Relaxed structures: PbSi6C3Ge4

In PbSi6C3Ge4, every Si atom was replaced by Mo or Ta. Each began in the structure of PbSi6C3Ge4, and the atoms and the lattice relaxed within its symmetry.

PbMo6C3Ge4 (R3m), unstable to distortion according to a learned potential, relaxed in PBEsol (VASP):
{"group": "R3m", "cell": {"a": 2.987, "c": 82.392}, "sites": [["C", "3a", 0, 0, 0.1216], ["C", "3a", 0, 0, 0.2395], ["C", "3a", 0, 0, 0.9387], ["Ge", "3a", 0, 0, 0.3929], ["Ge", "3a", 0, 0, 0.5566], ["Ge", "3a", 0, 0, 0.6703], ["Ge", "3a", 0, 0, 0.835], ["Mo", "3a", 0, 0, 0.1432], ["Mo", "3a", 0, 0, 0.2852], ["Mo", "3a", 0, 0, 0.5895], ["Mo", "3a", 0, 0, 0.7009], ["Mo", "3a", 0, 0, 0.8654], ["Mo", "3a", 0, 0, 0.9793], ["Pb", "3a", 0, 0, 0.432]]}

PbTa6C3Ge4 (R3m), unstable to distortion according to a learned potential, relaxed in PBEsol (VASP):
{"group": "R3m", "cell": {"a": 3.171, "c": 84.682}, "sites": [["C", "3a", 0, 0, 0.0414], ["C", "3a", 0, 0, 0.7427], ["C", "3a", 0, 0, 0.8869], ["Ge", "3a", 0, 0, 0.1722], ["Ge", "3a", 0, 0, 0.3256], ["Ge", "3a", 0, 0, 0.4508], ["Ge", "3a", 0, 0, 0.6045], ["Pb", "3a", 0, 0, 0.5695], ["Ta", "3a", 0, 0, 0.0177], ["Ta", "3a", 0, 0, 0.1418], ["Ta", "3a", 0, 0, 0.2952], ["Ta", "3a", 0, 0, 0.4197], ["Ta", "3a", 0, 0, 0.718], ["Ta", "3a", 0, 0, 0.8642]]}
